Relaxed structures: Sn5S3Se7

In Sn5S3Se7, every Sn atom was replaced by Ge, Hf or Pt. Each began in the structure of Sn5S3Se7, and the atoms and the lattice relaxed within its symmetry.

Sn5S3Se7 (Cm), relaxed in PBE+D3(BJ) (GPAW):
{"group": "Cm", "cell": {"a": 22.925, "b": 3.785, "c": 8.868, "beta": 106.47}, "sites": [["S", "2a", 0.1829, 0, 0.8789], ["S", "2a", 0.2183, 0, 0.3227], ["S", "2a", 0.4819, 0.5, 0.2786], ["Se", "2a", 0.0141, 0, 0.7079], ["Se", "2a", 0.0892, 0.5, 0.0977], ["Se", "2a", 0.1127, 0.5, 0.5033], ["Se", "2a", 0.2862, 0.5, 0.6972], ["Se", "2a", 0.3112, 0.5, 0.1078], ["Se", "2a", 0.3883, 0, 0.4939], ["Se", "2a", 0.4138, 0, 0.9069], ["Sn", "2a", 0.0013, 0, 0.004], ["Sn", "2a", 0.1017, 0.5, 0.8013], ["Sn", "2a", 0.1993, 0, 0.5987], ["Sn", "2a", 0.2995, 0.5, 0.4017], ["Sn", "2a", 0.3999, 0, 0.1992]]}

Sn5S3Se7 (Cm), relaxed in rev-vdW-DF2 (CP2K):
{"group": "Cm", "cell": {"a": 23.325, "b": 3.871, "c": 9.003, "beta": 107.43}, "sites": [["S", "2a", 0.1834, 0, 0.8796], ["S", "2a", 0.2176, 0, 0.3209], ["S", "2a", 0.4822, 0.5, 0.2801], ["Se", "2a", 0.0141, 0, 0.7084], ["Se", "2a", 0.0899, 0.5, 0.0994], ["Se", "2a", 0.1121, 0.5, 0.5028], ["Se", "2a", 0.2861, 0.5, 0.6967], ["Se", "2a", 0.3108, 0.5, 0.1066], ["Se", "2a", 0.3882, 0, 0.4939], ["Se", "2a", 0.414, 0, 0.907], ["Sn", "2a", 0.0018, 0, 0.0053], ["Sn", "2a", 0.1019, 0.5, 0.802], ["Sn", "2a", 0.1989, 0, 0.5977], ["Sn", "2a", 0.2992, 0.5, 0.4007], ["Sn", "2a", 0.3997, 0, 0.1989]]}

Ge5S3Se7 (Cm), relaxed in rev-vdW-DF2 (CP2K):
{"group": "Cm", "cell": {"a": 22.232, "b": 3.594, "c": 8.676, "beta": 103.4}, "sites": [["Ge", "2a", 0.0015, 0, 0.0059], ["Ge", "2a", 0.1025, 0.5, 0.802], ["Ge", "2a", 0.1988, 0, 0.5973], ["Ge", "2a", 0.2977, 0.5, 0.3982], ["Ge", "2a", 0.4012, 0, 0.2018], ["S", "2a", 0.1808, 0, 0.8713], ["S", "2a", 0.2195, 0, 0.3283], ["S", "2a", 0.4806, 0.5, 0.2726], ["Se", "2a", 0.0167, 0, 0.7155], ["Se", "2a", 0.0869, 0.5, 0.091], ["Se", "2a", 0.1149, 0.5, 0.5102], ["Se", "2a", 0.2834, 0.5, 0.6881], ["Se", "2a", 0.3139, 0.5, 0.1154], ["Se", "2a", 0.3854, 0, 0.4862], ["Se", "2a", 0.416, 0, 0.9162]]}

Hf5S3Se7 (Cm), relaxed in rev-vdW-DF2 (CP2K):
{"group": "Cm", "cell": {"a": 22.589, "b": 3.698, "c": 8.87, "beta": 104.34}, "sites": [["Hf", "2a", 0.0015, 0, 0.0056], ["Hf", "2a", 0.1026, 0.5, 0.8041], ["Hf", "2a", 0.1994, 0, 0.5986], ["Hf", "2a", 0.298, 0.5, 0.3975], ["Hf", "2a", 0.4011, 0, 0.2021], ["S", "2a", 0.1815, 0, 0.8715], ["S", "2a", 0.2193, 0, 0.3279], ["S", "2a", 0.48, 0.5, 0.2737], ["Se", "2a", 0.0151, 0, 0.7147], ["Se", "2a", 0.0888, 0.5, 0.0941], ["Se", "2a", 0.1129, 0.5, 0.5086], ["Se", "2a", 0.2855, 0.5, 0.6906], ["Se", "2a", 0.3127, 0.5, 0.1101], ["Se", "2a", 0.3861, 0, 0.489], ["Se", "2a", 0.4154, 0, 0.9118]]}

Pt5S3Se7 (Cm), relaxed in rev-vdW-DF2 (CP2K):
{"group": "Cm", "cell": {"a": 21.313, "b": 3.721, "c": 8.251, "beta": 111.04}, "sites": [["Pt", "2a", 0.0007, 0, 0.9983], ["Pt", "2a", 0.1022, 0.5, 0.406], ["Pt", "2a", 0.1993, 0, 0.7989], ["Pt", "2a", 0.2993, 0.5, 0.1919], ["Pt", "2a", 0.4004, 0, 0.6029], ["S", "2a", 0.181, 0, 0.4932], ["S", "2a", 0.22, 0, 0.1065], ["S", "2a", 0.4801, 0.5, 0.689], ["Se", "2a", 0.0167, 0, 0.3169], ["Se", "2a", 0.0884, 0.5, 0.0839], ["Se", "2a", 0.1126, 0.5, 0.7236], ["Se", "2a", 0.2857, 0.5, 0.8724], ["Se", "2a", 0.3136, 0.5, 0.5122], ["Se", "2a", 0.3855, 0, 0.2829], ["Se", "2a", 0.4144, 0, 0.9214]]}

Ge5S3Se7 (Cm), held on the lattice of Sn5S3Se7, relaxed in PBE+D3(BJ) (GPAW):
{"group": "Cm", "cell": {"a": 22.929, "b": 3.786, "c": 8.865, "beta": 106.45}, "sites": [["Ge", "2a", 0.0992, 0.5, 0.79], ["Ge", "2a", 0.2016, 0, 0.6068], ["Ge", "2a", 0.3031, 0.5, 0.4154], ["Ge", "2a", 0.4, 0, 0.1984], ["Ge", "2a", 0.4972, 0.5, 0.9941], ["S", "2a", 0.1761, 0, 0.864], ["S", "2a", 0.2268, 0, 0.3489], ["S", "2a", 0.4777, 0.5, 0.2574], ["Se", "2a", 0.0164, 0, 0.7088], ["Se", "2a", 0.0798, 0.5, 0.0734], ["Se", "2a", 0.1203, 0.5, 0.5142], ["Se", "2a", 0.2839, 0.5, 0.6974], ["Se", "2a", 0.3162, 0.5, 0.1303], ["Se", "2a", 0.3879, 0, 0.4877], ["Se", "2a", 0.4139, 0, 0.9131]]}

Ge5S3Se7 (Cm), held on the lattice of Sn5S3Se7, relaxed in rev-vdW-DF2 (CP2K):
{"group": "Cm", "cell": {"a": 23.325, "b": 3.872, "c": 9.0, "beta": 107.43}, "sites": [["Ge", "2a", 0.0965, 0.5, 0.778], ["Ge", "2a", 0.2034, 0, 0.6157], ["Ge", "2a", 0.3075, 0.5, 0.4319], ["Ge", "2a", 0.4003, 0, 0.1979], ["Ge", "2a", 0.493, 0.5, 0.9818], ["S", "2a", 0.173, 0, 0.8641], ["S", "2a", 0.2317, 0, 0.3623], ["S", "2a", 0.4785, 0.5, 0.2483], ["Se", "2a", 0.0128, 0, 0.6892], ["Se", "2a", 0.0755, 0.5, 0.0607], ["Se", "2a", 0.1229, 0.5, 0.5098], ["Se", "2a", 0.2863, 0.5, 0.7161], ["Se", "2a", 0.3159, 0.5, 0.1413], ["Se", "2a", 0.3943, 0, 0.5012], ["Se", "2a", 0.4084, 0, 0.9017]]}
